Relaxed structures: Ti3WAl8

In Ti3WAl8, every Al atom was replaced by Si or Ge. Each began in the structure of Ti3WAl8, and the atoms and the lattice relaxed within its symmetry.

Ti3WSi8 (Amm2), relaxed in r2SCAN:
{"group": "Amm2", "cell": {"a": 6.922, "b": 3.517, "c": 14.213}, "sites": [["Si", "2a", 0, 0, 0.4987], ["Si", "2b", 0.5, 0, 0.5006], ["Si", "4c", 0.2489, 0, 0.3055], ["Si", "4c", 0.2514, 0, 0.6928], ["Si", "4c", 0.2565, 0, 0.9998], ["Ti", "2a", 0, 0, 0.1523], ["Ti", "2a", 0, 0, 0.851], ["Ti", "2b", 0.5, 0, 0.1526], ["W", "2b", 0.5, 0, 0.8484]]}

Ti3WSi8 (Amm2), relaxed in PBEsol:
{"group": "Amm2", "cell": {"a": 6.909, "b": 3.514, "c": 14.009}, "sites": [["Si", "2a", 0, 0, 0.4991], ["Si", "2b", 0.5, 0, 0.5017], ["Si", "4c", 0.2479, 0, 0.3066], ["Si", "4c", 0.251, 0, 0.6906], ["Si", "4c", 0.2563, 0, 0.0002], ["Ti", "2a", 0, 0, 0.1522], ["Ti", "2a", 0, 0, 0.8514], ["Ti", "2b", 0.5, 0, 0.1531], ["W", "2b", 0.5, 0, 0.8479]]}

Ti3WGe8 (Amm2), unstable to distortion according to a learned potential, relaxed in PBEsol:
{"group": "Amm2", "cell": {"a": 7.188, "b": 3.644, "c": 14.563}, "sites": [["Ge", "2a", 0, 0, 0.4992], ["Ge", "2b", 0.5, 0, 0.5003], ["Ge", "4c", 0.2486, 0, 0.3112], ["Ge", "4c", 0.2512, 0, 0.6861], ["Ge", "4c", 0.2552, 0, 0.9993], ["Ti", "2a", 0, 0, 0.1529], ["Ti", "2a", 0, 0, 0.8527], ["Ti", "2b", 0.5, 0, 0.1543], ["W", "2b", 0.5, 0, 0.8475]]}

Ti3WSi8 (Amm2), held on the lattice of Ti3WAl8, relaxed in r2SCAN:
{"group": "Amm2", "cell": {"a": 7.904, "b": 3.892, "c": 12.065}, "sites": [["Si", "2a", 0, 0, 0.5], ["Si", "2b", 0.5, 0, 0.5061], ["Si", "4c", 0.2478, 0, 0], ["Si", "4c", 0.255, 0, 0.3223], ["Si", "4c", 0.2614, 0, 0.6816], ["Ti", "2a", 0, 0, 0.1458], ["Ti", "2a", 0, 0, 0.8543], ["Ti", "2b", 0.5, 0, 0.8546], ["W", "2b", 0.5, 0, 0.1315]]}

Ti3WSi8 (Amm2), held on the lattice of Ti3WAl8, relaxed in PBEsol:
{"group": "Amm2", "cell": {"a": 7.874, "b": 3.884, "c": 12.038}, "sites": [["Si", "2a", 0, 0, 0.5007], ["Si", "2b", 0.5, 0, 0.5052], ["Si", "4c", 0.2478, 0, 0], ["Si", "4c", 0.2546, 0, 0.3226], ["Si", "4c", 0.2614, 0, 0.6802], ["Ti", "2a", 0, 0, 0.1466], ["Ti", "2a", 0, 0, 0.8542], ["Ti", "2b", 0.5, 0, 0.8545], ["W", "2b", 0.5, 0, 0.1332]]}
